Crystal record: WNbGeSi3 (P4mm)

WNbGeSi3 was derived from WMoGeSi3 (P4mm; itself made from WSi2 by substitution) by replacing Mo by Nb.

Method
We optimised the atoms and lattice with plane-wave PBEsol, keeping the symmetry. For comparison we relaxed it with the machine-learned potential PET-OMat-S.

Computing times, on virtual CPUs of a shared Intel Xeon (Granite Rapids) server
Method | k-points | One run
PBEsol | 11×11×5 | 58 s on 1 CPU
r2SCAN | 11×11×5 | 20 s on 1 CPU
PET-OMat-S | n/a | under 1 s on 1 CPU
One run is the wall time to compute the 6-atom cell from scratch, at fixed geometry with those k-points, plus any analysis of its bands, orbitals and charges, which differs between methods.

The plasma energy is the unscreened one, from the bands' slopes on the Fermi surface, which was sampled on a fine grid of its own, and not on the k-mesh. It is not the plasmon's energy, which is shifted by transitions between bands. Among metals that have been measured, Drude fits to optical data mostly come within 10% of such values for simple and noble metals. They are up to about 40% lower for transition metals and their compounds, and lower still for strongly correlated ones. The mean over directions is a root mean square, and can be far from the value in any one direction: here the values in the basal plane and along c differ by a factor of up to 2.0. Spin-orbit coupling can matter with W: in tests on metals with 5d elements, it lowered the plasma energy by 5% typically and 17% at most. The resistivity is only the part that phonons cause in a perfect, ordered crystal, by the Boltzmann equation with harmonic phonons and no thermal expansion. In tests, half of 39 compounds measured 1.2 to 2 times PBEsol's, in part from their defects. A third measured more, carbides often several times as much, and a few somewhat less. Spin-orbit coupling is left out, and can matter with W: in tests with Ta, W, Re, Ir and Pt, leaving it out put the resistivity 4 to 36% low. The mean over directions is the inverse of the mean conductivity, and is near a polycrystal's value.

Properties
Property | Method and value
Formation energy (eV/atom) | PBEsol gives −0.436, PET-OMat-S gives −0.312
Volume per atom (Å³) | PBEsol gives 14.24, PET-OMat-S gives 14.63
Resistivity from phonons at 300 K (mean over directions), in μΩ cm | PBEsol gives 17.3
Drude plasma energy (mean over directions), in eV | PBEsol gives 3.66

It has no band gap in PBEsol, and the states at the Fermi level are mainly Nb d and W d.

Stability
At 0 K, PBEsol finds no imaginary vibration in a supercell of 108 atoms.

Structure
The crystal is tetragonal (P4mm). Its primitive cell in extended XYZ format, in Å:
6
Lattice="3.2468 0 0 0 3.2468 0 0 0 8.1034" pbc="T T T"
Si 0 0 2.78
Si 0 0 5.38
Si 1.623 1.623 6.692
Ge 1.623 1.623 1.371
Nb 0 0 8.065
W 1.623 1.623 4.073